Relaxed structures: Al4P3As

In Al4P3As, one Al atom in 16 (next to 1 As and 3 P) was replaced by Sn or Pb. All runs used one cell of 32 atoms, in which the atoms and the lattice relaxed.

Sn substituting for Al (next to 1 As and 3 P) in Al4P3As (Amm2), 1 in 16, relaxed in LDA (GPAW):
32
Lattice="0 7.8411 -0.0045 7.7673 -3.9174 -5.4809 -7.7673 3.9238 -5.4854" pbc="T T T"
Al -0.038 3.946 -10.874
Al -0.026 7.812 -10.939
P 0.006 1.955 -9.616
P -0.014 5.888 -9.557
Al -1.936 2.004 -8.26
Al 1.942 2.002 -8.258
Al -1.945 5.845 -8.219
Al 1.942 5.842 -8.237
As 1.942 0.009 -6.878
P -1.957 3.913 -6.865
P 1.942 3.916 -6.869
As -1.957 7.856 -6.877
P -5.825 3.75 -6.776
As -5.825 8.059 -6.762
Al 3.887 -0.014 -5.464
Al -3.857 3.888 -5.454
Al -0.004 3.935 -5.521
Al 3.887 3.935 -5.521
Al -0.003 7.827 -5.468
Al -3.846 7.864 -5.393
P -0.076 1.967 -4.193
P 3.96 1.967 -4.193
P 3.901 -1.964 -4.145
P -3.869 1.964 -4.072
P -3.89 5.872 -4.135
P -0.018 5.877 -4.15
Al 1.942 5.935 -2.857
Al -1.948 5.921 -2.779
Al -1.939 1.921 -2.733
Sn 1.942 1.955 -2.664
As -1.927 3.932 -1.392
P -1.927 7.831 -1.384

Pb substituting for Al (next to 1 As and 3 P) in Al4P3As (Amm2), 1 in 16, relaxed in LDA (GPAW):
32
Lattice="0 7.8199 -0.0073 7.8039 -3.9048 -5.5171 -7.8039 3.9151 -5.5244" pbc="T T T"
Al -0.029 7.774 -10.997
Al -0.042 3.953 -10.931
P 0.004 1.951 -9.677
P -0.02 5.873 -9.585
Al -1.953 2 -8.326
Al 1.951 1.999 -8.321
Al -1.968 5.832 -8.292
Al 1.951 5.83 -8.293
As 1.951 0.014 -6.917
P -1.988 3.91 -6.921
P 1.951 3.907 -6.912
As -1.988 7.832 -6.933
P -5.853 3.656 -6.754
As -5.853 8.117 -6.745
Al -0.023 3.933 -5.584
Al 3.925 3.933 -5.584
Al 3.923 -0.011 -5.524
Al -3.873 3.859 -5.473
Al -0.021 7.809 -5.532
Al -3.86 7.858 -5.414
P -0.144 1.969 -4.281
P 4.046 1.969 -4.281
P 3.919 -1.953 -4.182
P -3.906 5.856 -4.16
P -0.017 5.867 -4.19
P -3.882 1.958 -4.061
Al 1.951 5.917 -2.89
Al -1.934 1.917 -2.768
Al -1.949 5.905 -2.809
Pb 1.951 1.95 -2.679
As -1.914 3.917 -1.409
P -1.914 7.815 -1.404
